Relaxed structures: Sc2PSbO8

In Sc2PSbO8, a fraction x of the Sb atoms was replaced by As. Every composition used one cell of 24 atoms with 2 of these sites, and the atoms and the lattice relaxed.

Sc2PSbO8 (Cmmm), relaxed in HSE06 (VASP):
{"group": "Cmmm", "cell": {"a": 6.398, "b": 6.689, "c": 5.943}, "sites": [["O", "4g", 0.2382, 0.5, 0], ["O", "4h", 0.201, 0.5, 0.5], ["O", "8n", 0, 0.1776, 0.221], ["P", "2a", 0, 0, 0], ["Sb", "2d", 0, 0, 0.5], ["Sc", "4l", 0, 0.5, 0.2371]]}

Sc4P2SbAsO16 (Immm), relaxed in PBEsol (Quantum ESPRESSO):
{"group": "Immm", "cell": {"a": 6.361, "b": 6.671, "c": 11.727}, "sites": [["As", "2c", 0, 0, 0.5], ["O", "4e", 0.2001, 0.5, 0.5], ["O", "4f", 0.2142, 0.5, 0], ["O", "8l", 0, 0.1762, 0.3692], ["O", "8l", 0, 0.1808, 0.1426], ["O", "8m", 0.2353, 0.5, 0.248], ["P", "4i", 0, 0, 0.2545], ["Sb", "2a", 0, 0, 0], ["Sc", "4j", 0, 0.5, 0.1288], ["Sc", "4j", 0, 0.5, 0.3687]]}

Sc2PAsO8 (Cmmm), relaxed in HSE06 (VASP):
{"group": "Cmmm", "cell": {"a": 6.28, "b": 6.65, "c": 5.743}, "sites": [["As", "2d", 0, 0, 0.5], ["O", "4g", 0.2367, 0.5, 0], ["O", "4h", 0.2195, 0.5, 0.5], ["O", "8n", 0, 0.1746, 0.2357], ["P", "2a", 0, 0, 0], ["Sc", "4l", 0, 0.5, 0.2438]]}

Sc2PAsO8 (Cmmm), relaxed in PBEsol (Quantum ESPRESSO):
{"group": "Cmmm", "cell": {"a": 6.307, "b": 6.653, "c": 5.77}, "sites": [["As", "2d", 0, 0, 0.5], ["O", "4g", 0.2345, 0.5, 0], ["O", "4h", 0.2157, 0.5, 0.5], ["O", "8n", 0, 0.1771, 0.2335], ["P", "2a", 0, 0, 0], ["Sc", "4l", 0, 0.5, 0.2432]]}

Sc2PAsO8 (Cmmm), relaxed in r2SCAN (VASP):
{"group": "Cmmm", "cell": {"a": 6.299, "b": 6.655, "c": 5.766}, "sites": [["As", "2d", 0, 0, 0.5], ["O", "4g", 0.237, 0.5, 0], ["O", "4h", 0.2194, 0.5, 0.5], ["O", "8n", 0, 0.1758, 0.2357], ["P", "2a", 0, 0, 0], ["Sc", "4l", 0, 0.5, 0.2438]]}
